Relaxed structures: Zr2TiPdNi3As4

One point defect at a time was put into Zr2TiPdNi3As4: As vacancy (9-fold site); H interstitial. The perfect cell has 33 atoms. Its lattice was held, and the atoms relaxed.

Zr2TiPdNi3As4 (P1), relaxed in r2SCAN:
33
Lattice="-6.4054 3.7951 0.0077 -0.0089 -3.7951 7.2995 6.4054 7.5902 -0.0077" pbc="T T T"
Zr -0.013 0 0.018
Zr -0.013 3.795 0.018
Zr -0.013 7.59 0.018
Ti -3.299 3.795 0.909
Ti 3.107 3.795 0.901
Ti 3.107 7.59 0.901
As 1.434 1.898 1.515
As 1.434 5.693 1.515
As 1.434 9.488 1.515
Ni -1.005 1.898 1.844
Ni -1.005 5.693 1.844
Ni 5.401 5.693 1.836
Ni 0.587 0 2.689
Ni 0.587 3.795 2.689
Ni 0.587 7.59 2.689
As -1.898 0 2.973
As -1.898 3.796 2.973
As -1.898 7.591 2.973
Zr -0.446 -1.898 4.506
Zr -0.446 1.897 4.506
Zr -0.446 5.692 4.506
As 1.426 0.001 4.965
As 1.426 3.796 4.965
As 1.426 7.591 4.965
Pd -2.535 0 5.381
Pd -2.535 3.795 5.381
Pd 3.87 3.795 5.373
Ni -4.435 1.898 6.386
Ni 1.97 1.898 6.378
Ni 1.97 5.693 6.378
As -1.969 -1.898 6.947
As -1.969 1.897 6.947
As 4.436 1.897 6.939

Zr2TiPdNi3As4 (P1), relaxed in PBEsol:
33
Lattice="-6.3358 3.7653 -0.0023 0.0026 -3.7653 7.2654 6.3358 7.5307 0.0023" pbc="T T T"
Zr -0.005 0 0.006
Zr -0.005 3.765 0.006
Zr -0.005 7.531 0.006
Ti -3.258 3.765 0.898
Ti 3.078 3.765 0.9
Ti 3.078 7.53 0.9
As 1.421 1.883 1.51
As 1.421 5.648 1.51
As 1.421 9.414 1.51
Ni -1.013 1.883 1.835
Ni -1.013 5.648 1.835
Ni 5.323 5.648 1.837
Ni 0.582 0 2.675
Ni 0.582 3.765 2.675
Ni 0.582 7.531 2.675
As -1.899 0 2.974
As -1.899 3.766 2.974
As 4.437 3.766 2.976
Zr -0.431 -1.883 4.494
Zr -0.431 1.882 4.494
Zr -0.431 5.648 4.494
As 1.432 0 4.926
As 1.432 3.766 4.926
As 1.432 7.531 4.926
Pd -2.498 0 5.37
Pd -2.498 3.765 5.37
Pd 3.838 3.765 5.372
Ni -4.362 1.883 6.338
Ni 1.974 1.883 6.34
Ni 1.974 5.648 6.34
As -1.931 -1.883 6.912
As -1.931 1.882 6.912
As 4.405 1.882 6.914

Zr2TiPdNi3As4 (P1), relaxed in r2SCAN+rVV10:
33
Lattice="-6.3809 3.7827 0.006 -0.0069 -3.7827 7.2785 6.3809 7.5655 -0.006" pbc="T T T"
Zr -0.011 0 0.016
Zr -0.011 3.783 0.016
Zr -0.011 7.565 0.016
Ti -3.287 3.782 0.904
Ti 3.094 3.782 0.898
Ti 3.094 7.565 0.898
As 1.432 1.892 1.518
As 1.432 5.674 1.518
As 1.432 9.457 1.518
Ni -1.004 1.892 1.84
Ni -1.004 5.674 1.84
Ni 5.377 5.674 1.834
Ni 0.585 0 2.682
Ni 0.585 3.783 2.682
Ni 0.585 7.565 2.682
As -1.9 0 2.966
As -1.9 3.783 2.966
As 4.481 3.783 2.96
Zr -0.444 -1.892 4.495
Zr -0.444 1.891 4.495
Zr -0.444 5.674 4.495
As 1.427 0 4.943
As 1.427 3.783 4.943
As 1.427 7.566 4.943
Pd -2.523 0 5.366
Pd -2.523 3.782 5.366
Pd 3.857 3.782 5.36
Ni -4.413 1.892 6.363
Ni 1.968 1.892 6.357
Ni 1.968 5.674 6.357
As -1.959 -1.892 6.928
As -1.959 1.891 6.928
As 4.422 1.891 6.922

A neutral As vacancy (9-fold site) in Zr2TiPdNi3As4 (P1), 33-atom cell, relaxed in r2SCAN:
32
Lattice="-6.4054 3.7951 0.0077 -0.0089 -3.7951 7.2995 6.4054 7.5902 -0.0077" pbc="T T T"
Zr -0.081 0.091 0.024
Zr -0.063 3.72 0.044
Zr -0.075 7.582 0.011
Ti -3.253 3.64 0.856
Ti 3.095 3.788 0.902
Ti 3.132 7.732 0.864
As 1.482 1.885 1.532
As 1.439 5.701 1.476
As 1.395 9.493 1.508
Ni -0.995 1.898 1.785
Ni -1.03 5.685 1.81
Ni 5.364 5.7 1.784
Ni 0.608 0.012 2.666
Ni 0.605 3.8 2.702
Ni 0.6 7.576 2.662
As -1.868 0.019 2.976
As -1.87 3.77 2.955
As -1.885 7.599 2.981
Zr -0.388 -1.905 4.429
Zr -0.443 1.885 4.506
Zr -0.467 5.715 4.493
As 1.443 0.01 4.975
As 1.444 3.814 4.999
As 1.476 7.566 4.991
Pd -2.524 3.792 5.398
Pd -2.425 -0.427 5.545
Pd 3.968 4.219 5.547
Ni -4.512 1.895 6.409
Ni 1.939 1.901 6.391
Ni 1.846 5.7 6.436
As -2.008 1.804 6.876
As 4.388 1.99 6.865

A neutral As vacancy (9-fold site) in Zr2TiPdNi3As4 (P1), 33-atom cell, relaxed in PBEsol:
32
Lattice="-6.3358 3.7653 -0.0023 0.0026 -3.7653 7.2654 6.3358 7.5307 0.0023" pbc="T T T"
Zr -0.066 0.081 0.014
Zr -0.051 3.699 0.035
Zr -0.067 7.522 0
Ti -3.218 3.619 0.843
Ti 3.073 3.761 0.892
Ti 3.096 7.664 0.865
As 1.469 1.868 1.521
As 1.425 5.658 1.47
As 1.375 9.418 1.509
Ni -0.989 1.88 1.785
Ni -1.038 5.642 1.804
Ni 5.285 5.656 1.792
Ni 0.604 0.011 2.664
Ni 0.608 3.772 2.691
Ni 0.59 7.516 2.655
As -1.873 0.019 2.98
As -1.873 3.739 2.951
As 4.442 3.776 2.99
Zr -0.374 -1.892 4.425
Zr -0.426 1.871 4.493
Zr -0.455 5.67 4.48
As 1.45 0.008 4.943
As 1.456 3.788 4.961
As 1.486 7.504 4.95
Pd -2.484 3.761 5.381
Pd -2.398 -0.404 5.505
Pd 3.925 4.167 5.518
Ni -4.418 1.875 6.359
Ni 1.943 1.889 6.352
Ni 1.844 5.657 6.405
As -1.969 1.786 6.842
As 4.358 1.977 6.841

A neutral As vacancy (9-fold site) in Zr2TiPdNi3As4 (P1), 33-atom cell, relaxed in r2SCAN+rVV10:
32
Lattice="-6.3809 3.7827 0.006 -0.0069 -3.7827 7.2785 6.3809 7.5655 -0.006" pbc="T T T"
Zr -0.079 0.095 0.019
Zr -0.062 3.704 0.039
Zr -0.072 7.557 0.007
Ti -3.236 3.618 0.853
Ti 3.085 3.777 0.9
Ti 3.126 7.72 0.865
As 1.482 1.877 1.535
As 1.437 5.683 1.474
As 1.386 9.464 1.511
Ni -1.008 1.89 1.776
Ni -1.03 5.668 1.804
Ni 5.336 5.682 1.781
Ni 0.602 0.015 2.66
Ni 0.604 3.786 2.693
Ni 0.6 7.55 2.655
As -1.873 0.015 2.979
As -1.872 3.761 2.952
As 4.493 3.792 2.973
Zr -0.379 -1.901 4.417
Zr -0.441 1.879 4.493
Zr -0.463 5.697 4.481
As 1.445 0.012 4.954
As 1.448 3.802 4.975
As 1.482 7.54 4.969
Pd -2.514 3.779 5.386
Pd -2.414 -0.43 5.529
Pd 3.952 4.204 5.53
Ni -4.484 1.889 6.387
Ni 1.939 1.898 6.37
Ni 1.842 5.68 6.418
As 4.374 1.986 6.847
As -1.997 1.795 6.855

A neutral H interstitial in Zr2TiPdNi3As4 (P1), 33-atom cell, relaxed in r2SCAN:
34
Lattice="-6.4054 3.7951 0.0077 -0.0089 -3.7951 7.2995 6.4054 7.5902 -0.0077" pbc="T T T"
Zr -0.045 0.065 0.042
Zr -0.031 3.809 0.02
Zr -0.011 7.63 0.026
Ti -3.299 3.847 0.929
Ti 3.12 3.821 0.931
Ti 3.068 7.629 0.97
As 1.425 1.941 1.546
As 1.404 5.681 1.453
As 1.389 9.571 1.466
Ni -1.041 1.932 1.871
Ni -0.972 5.736 1.874
Ni 5.395 5.741 1.864
Ni 0.609 0.045 2.72
Ni 0.582 3.827 2.714
Ni 0.797 7.623 2.737
H 2.418 7.626 2.75
As -1.857 0.04 3.013
As -1.895 3.846 2.996
As -1.83 7.625 2.983
Zr -0.442 -1.86 4.541
Zr -0.445 1.943 4.535
Zr -0.442 5.73 4.542
As 1.438 0.038 4.979
As 1.44 3.835 4.972
As 1.437 7.632 5.041
Pd -2.507 0.037 5.419
Pd -2.519 3.836 5.407
Pd 3.878 3.831 5.372
Ni -4.435 1.946 6.42
Ni 1.972 1.934 6.369
Ni 1.97 5.726 6.381
As -2.002 -1.871 6.974
As -1.967 1.938 6.98
As 4.42 1.947 6.968

A neutral H interstitial in Zr2TiPdNi3As4 (P1), 33-atom cell, relaxed in PBEsol:
34
Lattice="-6.3358 3.7653 -0.0023 0.0026 -3.7653 7.2654 6.3358 7.5307 0.0023" pbc="T T T"
Zr -0.031 0.06 0.029
Zr -0.02 3.782 0.01
Zr -0.003 7.571 0.012
Ti -3.255 3.815 0.917
Ti 3.09 3.793 0.928
Ti 3.046 7.569 0.963
As 1.413 1.926 1.539
As 1.393 5.646 1.456
As 1.382 9.487 1.467
Ni -1.044 1.917 1.861
Ni -0.986 5.692 1.862
Ni 5.316 5.695 1.864
Ni 0.611 0.042 2.703
Ni 0.579 3.801 2.697
Ni 0.749 7.564 2.715
H 2.42 7.562 2.75
As -1.851 0.04 3.012
As -1.894 3.816 2.997
As 4.494 3.8 2.99
Zr -0.429 -1.848 4.527
Zr -0.429 1.928 4.521
Zr -0.429 5.686 4.527
As 1.444 0.037 4.942
As 1.444 3.805 4.933
As 1.44 7.572 4.998
Pd -2.475 0.039 5.402
Pd -2.483 3.804 5.396
Pd 3.843 3.802 5.378
Ni 1.974 1.919 6.337
Ni 1.974 5.682 6.347
Ni -4.363 1.93 6.371
As -1.959 -1.854 6.937
As -1.928 1.922 6.943
As 4.39 1.93 6.942

A neutral H interstitial in Zr2TiPdNi3As4 (P1), 33-atom cell, relaxed in r2SCAN+rVV10:
34
Lattice="-6.3809 3.7827 0.006 -0.0069 -3.7827 7.2785 6.3809 7.5655 -0.006" pbc="T T T"
Zr -0.041 0.065 0.039
Zr -0.027 3.796 0.018
Zr -0.008 7.605 0.022
Ti -3.287 3.834 0.925
Ti 3.107 3.811 0.928
Ti 3.058 7.603 0.964
As 1.423 1.935 1.549
As 1.401 5.664 1.457
As 1.388 9.538 1.469
Ni -1.04 1.926 1.866
Ni -0.974 5.717 1.868
Ni 5.372 5.722 1.861
Ni 0.608 0.045 2.712
Ni 0.58 3.815 2.705
Ni 0.787 7.599 2.727
H 2.415 7.6 2.747
As -1.856 0.04 3.006
As -1.896 3.833 2.99
As -1.834 7.6 2.977
Zr -0.44 -1.854 4.529
Zr -0.442 1.937 4.523
Zr -0.44 5.711 4.529
As 1.44 3.822 4.949
As 1.439 0.037 4.958
As 1.437 7.607 5.02
Pd -2.497 0.038 5.404
Pd -2.508 3.823 5.392
Pd 3.864 3.819 5.361
Ni 1.969 1.928 6.349
Ni -4.412 1.939 6.397
Ni 1.969 5.707 6.361
As -1.991 -1.864 6.954
As -1.956 1.931 6.96
As 4.406 1.94 6.95
